Computed properties of PdSeS (P213)

PdSeS was modelled from PdSe2 (Pbca) by replacing 50% of the Se by S in an ordered pattern.

Method
Structure relaxed by PBE in the program Quantum ESPRESSO. Relaxed separately: the machine-learned potential PET-OMAD-S.

Computing times, on virtual CPUs of a shared server
Method | k-points | One run
PBE (Quantum ESPRESSO) | 5×5×5 | 2.2 min on 2 CPUs
r2SCAN (VASP) | 5×5×5 | not given
PET-OMAD-S | n/a | under 1 s on 1 CPU
One run is the wall time to compute the 12-atom cell from scratch, at fixed geometry with those k-points, plus any analysis of its bands, orbitals and charges, which differs between methods.

The density of states is a broadened average over interpolated bands, and can be 20% or more from the value at the Fermi level itself. The formation energy's elemental references include the S8 molecule. The k-mesh alone can make changes of about 3% in the density of states, so its trend here is hardly resolved.

Structure
data_PdSeS
_symmetry_space_group_name_H-M 'P213'
_symmetry_Int_Tables_number 198
_cell_length_a 6.119
_cell_length_b 6.119
_cell_length_c 6.119
_cell_angle_alpha 90
_cell_angle_beta 90
_cell_angle_gamma 90
loop_
_atom_site_label
_atom_site_fract_x
_atom_site_fract_y
_atom_site_fract_z
Se1 0.1084 0.1084 0.1084
S1 0.1041 0.3959 0.6041
Pd1 0.492 0.492 0.492

Stability
At 0 K, PET-OMAD-S finds no imaginary vibration at the zone centre.

Properties
Property | Method and value
Formation energy (eV/atom) | PBE gives −0.209, PET-OMAD-S gives −0.291
Volume per atom (Å³) | PBE gives 19.09, PET-OMAD-S gives 18.06
Bulk modulus (GPa) | PET-OMAD-S gives 95
Density of states within 0.4 eV of E_F (states/eV per atom) | PBE gives 0.56

It has no band gap in PBE.

Experiment
A sample of this composition has been made, with a cell that fits Pbca (quoted by Xiao et al., 2021).